Relaxed structures: ZrTiN2

One point defect at a time was put into ZrTiN2: N vacancy (site 2 of 6); Ti vacancy (site 1 of 3). The perfect cell has 24 atoms. Its lattice was held, and the atoms relaxed.

ZrTiN2 (Amm2), relaxed in r2SCAN (VASP):
{"group": "Amm2", "cell": {"a": 4.441, "b": 4.448, "c": 13.316}, "sites": [["N", "2a", 0, 0, 0.1642], ["N", "2a", 0, 0, 0.4993], ["N", "2a", 0, 0, 0.836], ["N", "2b", 0.5, 0, 0.0033], ["N", "2b", 0.5, 0, 0.3327], ["N", "2b", 0.5, 0, 0.665], ["Ti", "2a", 0, 0, 0.0032], ["Ti", "2b", 0.5, 0, 0.1572], ["Ti", "2b", 0.5, 0, 0.5041], ["Zr", "2a", 0, 0, 0.3363], ["Zr", "2a", 0, 0, 0.6612], ["Zr", "2b", 0.5, 0, 0.8378]]}

ZrTiN2 (Amm2), relaxed in PBE (VASP):
{"group": "Amm2", "cell": {"a": 4.451, "b": 4.457, "c": 13.338}, "sites": [["N", "2a", 0, 0, 0.1638], ["N", "2a", 0, 0, 0.4993], ["N", "2a", 0, 0, 0.8362], ["N", "2b", 0.5, 0, 0.0034], ["N", "2b", 0.5, 0, 0.3329], ["N", "2b", 0.5, 0, 0.6647], ["Ti", "2a", 0, 0, 0.003], ["Ti", "2b", 0.5, 0, 0.1574], ["Ti", "2b", 0.5, 0, 0.504], ["Zr", "2a", 0, 0, 0.336], ["Zr", "2a", 0, 0, 0.6615], ["Zr", "2b", 0.5, 0, 0.8376]]}

A neutral N vacancy (site 2 of 6) in ZrTiN2 (Amm2), 24-atom cell, relaxed in r2SCAN (VASP):
23
Lattice="-4.4412 4.4477 0 4.4412 4.4477 0 0 -2.2238 -6.6582" pbc="T T T"
Ti 0 2.224 -6.599
Zr 0 0.003 -4.48
Zr -2.22 2.225 -4.481
N 0 2.228 -4.482
Zr 2.22 2.225 -4.481
Zr 0 4.446 -4.523
N 0 6.669 -4.475
N -2.225 4.449 -4.444
N 2.225 4.449 -4.444
N 0 0.001 -2.166
N -2.222 2.221 -2.185
Zr 0 2.223 -2.167
N 2.222 2.221 -2.185
Zr 0 6.675 -2.162
Ti -2.336 4.448 -2.114
Ti 2.336 4.448 -2.114
Ti -2.235 2.221 -0.051
Ti 2.235 2.221 -0.051
N -2.222 4.447 -0.053
N 2.222 4.447 -0.053
Ti 0 0.001 -0.022
N 0 2.232 -0.006
N 0 6.662 -0.007

A neutral N vacancy (site 2 of 6) in ZrTiN2 (Amm2), 24-atom cell, relaxed in PBE (VASP):
23
Lattice="-4.4513 4.4573 0 4.4513 4.4573 0 0 -2.2287 -6.6688" pbc="T T T"
Ti 0 2.227 -6.596
Zr 0 0.002 -4.486
Zr -2.225 2.23 -4.486
N 0 2.235 -4.489
Zr 2.225 2.23 -4.486
Zr 0 4.457 -4.535
N 0 6.681 -4.482
N -2.226 4.458 -4.449
N 2.226 4.458 -4.449
N 0 0.001 -2.168
N -2.227 2.226 -2.186
Zr 0 2.216 -2.176
N 2.227 2.226 -2.186
Zr 0 6.7 -2.168
Ti -2.351 4.458 -2.121
Ti 2.351 4.458 -2.121
Ti -2.238 2.226 -0.051
Ti 2.238 2.226 -0.051
N -2.222 4.457 -0.057
N 2.222 4.457 -0.057
Ti 0 0.003 -0.018
N 0 2.24 -0.009
N 0 6.672 -0.01

A neutral Ti vacancy (site 1 of 3) in ZrTiN2 (Amm2), 24-atom cell, relaxed in r2SCAN (VASP):
23
Lattice="-4.4412 4.4477 0 4.4412 4.4477 0 0 -2.2238 -6.6582" pbc="T T T"
N 0 4.312 -6.624
Zr 0 -0.038 -4.549
Zr -2.241 2.22 -4.545
N 0 2.219 -4.477
Zr 2.241 2.22 -4.545
Zr 0 4.474 -4.492
N -2.219 4.444 -4.45
N 2.219 4.444 -4.45
N 0 6.663 -4.345
N 0 0.009 -2.29
N -2.221 2.226 -2.185
N 2.221 2.226 -2.185
N 0 4.452 -2.164
Zr 0 2.159 -2.128
Zr 0 6.752 -2.083
Ti -2.223 4.452 -2.049
Ti 2.223 4.452 -2.049
N -2.136 4.448 -0.057
N 2.136 4.448 -0.057
Ti 0 4.451 -0.051
Ti -2.215 2.223 -0.043
Ti 2.215 2.223 -0.043
N 0 2.355 -0.025

A neutral Ti vacancy (site 1 of 3) in ZrTiN2 (Amm2), 24-atom cell, relaxed in PBE (VASP):
23
Lattice="-4.4513 4.4573 0 4.4513 4.4573 0 0 -2.2287 -6.6688" pbc="T T T"
N 0 4.331 -6.636
Zr 0 -0.035 -4.554
Zr -2.245 2.225 -4.55
Zr 2.245 2.225 -4.55
N 0 2.223 -4.487
N -2.224 4.454 -4.46
Zr 0 4.481 -4.497
N 2.224 4.454 -4.46
N 0 6.679 -4.36
N 0 0.008 -2.286
N -2.227 2.231 -2.185
N 2.227 2.231 -2.185
N 0 4.463 -2.166
Zr 0 2.167 -2.135
Ti -2.229 4.461 -2.051
Ti 2.229 4.461 -2.051
Zr 0 6.763 -2.089
N -2.149 4.457 -0.058
N 2.149 4.457 -0.058
Ti -2.22 2.228 -0.042
Ti 2.22 2.228 -0.042
N 0 2.35 -0.025
Ti 0 4.46 -0.049
